Relaxed structures: CsNaMgPb

A uniaxial stress strained CsNaMgPb along [001]. Positive strain is tensile. Indices refer to the conventional cell of the ordered crystal (Ama2). The atoms and the rest of the lattice relaxed, so that the only stress is the imposed one.

CsNaMgPb (Ama2), -1.5% uniaxial strain along [001], relaxed in r2SCAN (VASP):
{"group": "Ama2", "cell": {"a": 6.727, "b": 9.095, "c": 10.822}, "sites": [["Cs", "4b", 0.25, 0.3654, 0.4977], ["Mg", "4a", 0, 0, 0.3323], ["Na", "4b", 0.25, 0.3554, 0.1418], ["Pb", "4b", 0.25, 0.2503, 0.8436]]}

CsNaMgPb (Ama2), -1.5% uniaxial strain along [001], relaxed in PBEsol (VASP):
{"group": "Ama2", "cell": {"a": 6.659, "b": 8.861, "c": 10.699}, "sites": [["Cs", "4b", 0.25, 0.3589, 0.5002], ["Mg", "4a", 0, 0, 0.3276], ["Na", "4b", 0.25, 0.3616, 0.1443], ["Pb", "4b", 0.25, 0.2406, 0.8433]]}

CsNaMgPb (Ama2), -0.75% uniaxial strain along [001], relaxed in r2SCAN (VASP):
{"group": "Ama2", "cell": {"a": 6.724, "b": 9.075, "c": 10.904}, "sites": [["Cs", "4b", 0.25, 0.3648, 0.4985], ["Mg", "4a", 0, 0, 0.3318], ["Na", "4b", 0.25, 0.3561, 0.1415], ["Pb", "4b", 0.25, 0.2496, 0.8435]]}

CsNaMgPb (Ama2), -0.75% uniaxial strain along [001], relaxed in PBEsol (VASP):
{"group": "Ama2", "cell": {"a": 6.645, "b": 8.846, "c": 10.78}, "sites": [["Cs", "4b", 0.25, 0.3583, 0.5007], ["Mg", "4a", 0, 0, 0.3269], ["Na", "4b", 0.25, 0.3614, 0.1448], ["Pb", "4b", 0.25, 0.2399, 0.8429]]}

CsNaMgPb (Ama2), +0.75% uniaxial strain along [001], relaxed in r2SCAN (VASP):
{"group": "Ama2", "cell": {"a": 6.708, "b": 9.038, "c": 11.069}, "sites": [["Cs", "4b", 0.25, 0.3635, 0.4998], ["Mg", "4a", 0, 0, 0.3306], ["Na", "4b", 0.25, 0.3564, 0.1417], ["Pb", "4b", 0.25, 0.2482, 0.8432]]}

CsNaMgPb (Ama2), +0.75% uniaxial strain along [001], relaxed in PBEsol (VASP):
{"group": "Ama2", "cell": {"a": 6.615, "b": 8.811, "c": 10.943}, "sites": [["Cs", "4b", 0.25, 0.357, 0.5018], ["Mg", "4a", 0, 0, 0.3253], ["Na", "4b", 0.25, 0.3613, 0.1463], ["Pb", "4b", 0.25, 0.2382, 0.8419]]}

CsNaMgPb (Ama2), +1.5% uniaxial strain along [001], relaxed in r2SCAN (VASP):
{"group": "Ama2", "cell": {"a": 6.693, "b": 9.046, "c": 11.151}, "sites": [["Cs", "4b", 0.25, 0.3632, 0.5001], ["Mg", "4a", 0, 0, 0.3302], ["Na", "4b", 0.25, 0.3542, 0.1422], ["Pb", "4b", 0.25, 0.2479, 0.8427]]}

CsNaMgPb (Ama2), +1.5% uniaxial strain along [001], relaxed in PBEsol (VASP):
{"group": "Ama2", "cell": {"a": 6.596, "b": 8.791, "c": 11.025}, "sites": [["Cs", "4b", 0.25, 0.3562, 0.5022], ["Mg", "4a", 0, 0, 0.3244], ["Na", "4b", 0.25, 0.361, 0.1475], ["Pb", "4b", 0.25, 0.2371, 0.8411]]}

CsNaMgPb (Ama2), +1.5% uniaxial strain along [001], other dimensions held, relaxed in r2SCAN (VASP):
{"group": "Ama2", "cell": {"a": 6.716, "b": 9.058, "c": 11.151}, "sites": [["Cs", "4b", 0.25, 0.3634, 0.5002], ["Mg", "4a", 0, 0, 0.3309], ["Na", "4b", 0.25, 0.3549, 0.1409], ["Pb", "4b", 0.25, 0.2485, 0.8433]]}

CsNaMgPb (Ama2), +1.5% uniaxial strain along [001], other dimensions held, relaxed in PBEsol (VASP):
{"group": "Ama2", "cell": {"a": 6.63, "b": 8.829, "c": 11.025}, "sites": [["Cs", "4b", 0.25, 0.3568, 0.502], ["Mg", "4a", 0, 0, 0.3254], ["Na", "4b", 0.25, 0.3611, 0.146], ["Pb", "4b", 0.25, 0.2386, 0.8419]]}
